Trigonal CaHfO2 from first principles

CaHfO2 was modelled from SrHfO2 (R3m; itself made from GdO by substitution) by replacing Sr by Ca.

Method
PBEsol: plane-wave DFT (VASP), gave the structure
MACE-MPA-0: machine-learned potential, relaxed for itself

Computing times, on virtual CPUs of a shared server
Method | k-points | One run
PBEsol (VASP) | 12×12×12 | 2.9 min on 1 CPU
MACE-MPA-0 | n/a | under 1 s on 1 CPU
One run is the wall time to compute the 4-atom cell from scratch, at fixed geometry with those k-points, plus any analysis of its bands, orbitals and charges, which differs between methods.

In PBEsol, the conduction edge lies off the points of symmetry and was only roughly located, which at times puts the electron mass 10% or more off.

Structure
data_CaHfO2
_symmetry_space_group_name_H-M 'R3m'
_symmetry_Int_Tables_number 160
_cell_length_a 3.528
_cell_length_b 3.528
_cell_length_c 18.874
_cell_angle_alpha 90
_cell_angle_beta 90
_cell_angle_gamma 120
loop_
_atom_site_label
_atom_site_fract_x
_atom_site_fract_y
_atom_site_fract_z
O1 0 0 0.9007
O2 0 0 0.3328
Ca1 0 0 0.5096
Hf1 0 0 0.0068

Ca has 3 O at 2.31 Å; Hf has 4 O at 2.00 to 2.04 Å.

Stability
At 0 K, MACE-MPA-0 finds it unstable, with imaginary vibration in a supercell of 32 atoms (down to 75i cm⁻¹).

Properties
Property | Method and value
Band gap (eV) | PBEsol gives 0.35
Formation energy (eV/atom) | PBEsol gives −2.606, MACE-MPA-0 gives −2.618
Volume per atom (Å³) | PBEsol gives 16.96, MACE-MPA-0 gives 16.79
Bulk modulus (GPa) | MACE-MPA-0 gives 71
Harmonic-mean electron mass (m_e) | PBEsol gives 0.778

In PBEsol the gap is indirect.